Relaxed structures: Sn2PtSe6

One point defect at a time was put into Sn2PtSe6: Se-on-Sn antisite; Pt-on-Sn antisite; F interstitial. The perfect cell has 27 atoms. Its lattice was held, and the atoms relaxed.

A neutral Se-on-Sn antisite in Sn2PtSe6 (P-31m), 27-atom cell, relaxed in r2SCAN+rVV10:
{"group": "R32", "cell": {"a": 11.326, "c": 18.366}, "sites": [["Pt", "9e", 0, 0.6675, 0.5], ["Se", "3b", 0, 0, 0.5], ["Se", "18f", 0.1019, 0.8749, 0.4187], ["Se", "18f", 0.1025, 0.8722, 0.7522], ["Se", "18f", 0.1036, 0.5631, 0.7525], ["Sn", "6c", 0, 0, 0.167], ["Sn", "9e", 0, 0.3322, 0.5]]}

A neutral Se-on-Sn antisite in Sn2PtSe6 (P-31m), 27-atom cell, relaxed in rVV10:
{"group": "R32", "cell": {"a": 11.643, "c": 17.747}, "sites": [["Pt", "9e", 0, 0.667, 0.5], ["Se", "3b", 0, 0, 0.5], ["Se", "18f", 0.1017, 0.8739, 0.4139], ["Se", "18f", 0.1024, 0.5641, 0.4145], ["Se", "18f", 0.1031, 0.8732, 0.0817], ["Sn", "6c", 0, 0, 0.1673], ["Sn", "9e", 0, 0.332, 0.5]]}

A neutral Pt-on-Sn antisite in Sn2PtSe6 (P-31m), 27-atom cell, relaxed in r2SCAN+rVV10:
{"group": "R32", "cell": {"a": 11.326, "c": 18.366}, "sites": [["Pt", "3b", 0, 0, 0.5], ["Pt", "9e", 0, 0.6697, 0.5], ["Se", "18f", 0.0983, 0.8834, 0.4245], ["Se", "18f", 0.1004, 0.8714, 0.7525], ["Se", "18f", 0.1029, 0.563, 0.7519], ["Sn", "6c", 0, 0, 0.1655], ["Sn", "9e", 0, 0.3357, 0.5]]}

A neutral Pt-on-Sn antisite in Sn2PtSe6 (P-31m), 27-atom cell, relaxed in rVV10:
{"group": "R32", "cell": {"a": 11.643, "c": 17.747}, "sites": [["Pt", "3b", 0, 0, 0.5], ["Pt", "9e", 0, 0.6699, 0.5], ["Se", "18f", 0.0981, 0.8837, 0.4205], ["Se", "18f", 0.0997, 0.8701, 0.7482], ["Se", "18f", 0.1026, 0.5631, 0.7477], ["Sn", "6c", 0, 0, 0.1657], ["Sn", "9e", 0, 0.3358, 0.5]]}

A neutral F interstitial in Sn2PtSe6 (P-31m), 27-atom cell, relaxed in r2SCAN+rVV10:
28
Lattice="3.2696 -5.6631 -6.1218 -6.5391 0 -6.1218 3.2696 5.6631 -6.1218" pbc="T T T"
Se -2.211 -3.959 -13.763
Se -1.989 -0.028 -13.764
Se 0.991 1.742 -13.783
Se -2.323 3.879 -13.795
Se 4.463 -0.032 -13.717
Se 1.107 -1.83 -13.569
Sn -3.225 -1.927 -12.316
Pt 0.021 -0.003 -12.23
Sn 3.319 -1.756 -12.086
Se -0.991 -1.778 -10.752
Se -1.04 1.76 -10.797
Se 2.028 0.223 -10.721
F 2.503 -2.663 -10.47
Se 1.104 -1.775 -7.777
Se -2.037 -0.039 -7.688
Se 0.93 1.86 -7.52
Sn 0.046 -3.733 -6.249
Sn -3.346 -1.909 -6.239
Pt 0.028 -0.105 -6.234
Sn 3.25 1.85 -6.153
Sn -3.279 1.779 -6.076
Pt 3.254 5.636 -6.144
Se 2.273 -3.895 -4.668
Se 2.032 -0.076 -4.712
Se -1.15 -1.711 -4.614
Se -4.584 -0.083 -4.65
Se 2.325 3.893 -4.594
Se -1.241 0.768 -4.352

A neutral F interstitial in Sn2PtSe6 (P-31m), 27-atom cell, relaxed in rVV10:
28
Lattice="3.3612 -5.8217 -5.9158 -6.7224 0 -5.9158 3.3612 5.8217 -5.9158" pbc="T T T"
Se -2.298 -4.091 -13.385
Se -2.031 -0.022 -13.389
Se 1.035 1.766 -13.398
Se -2.416 4.003 -13.415
Se 4.585 -0.038 -13.259
Se 1.146 -1.863 -13.178
Pt 0.019 -0.005 -11.813
Sn 3.404 -1.806 -11.634
Se -1.056 1.817 -10.371
Se -1.036 -1.824 -10.321
Se 2.053 0.2 -10.236
F 2.613 -2.807 -9.988
Se 1.12 -1.826 -7.617
Se -2.095 -0.023 -7.565
Se 0.949 1.925 -7.34
Sn -3.441 -1.96 -6.083
Pt 0.036 -0.097 -6.089
Sn 0.052 -3.84 -6.006
Sn 3.402 -1.982 -6.014
Sn -3.392 1.834 -5.906
Sn 3.348 1.904 -5.947
Pt 3.348 5.792 -5.911
Se 2.069 -0.081 -4.516
Se 2.369 -3.993 -4.408
Se -1.208 -1.7 -4.405
Se -4.696 -0.093 -4.425
Se 2.407 3.994 -4.337
Se -1.247 0.795 -4.165
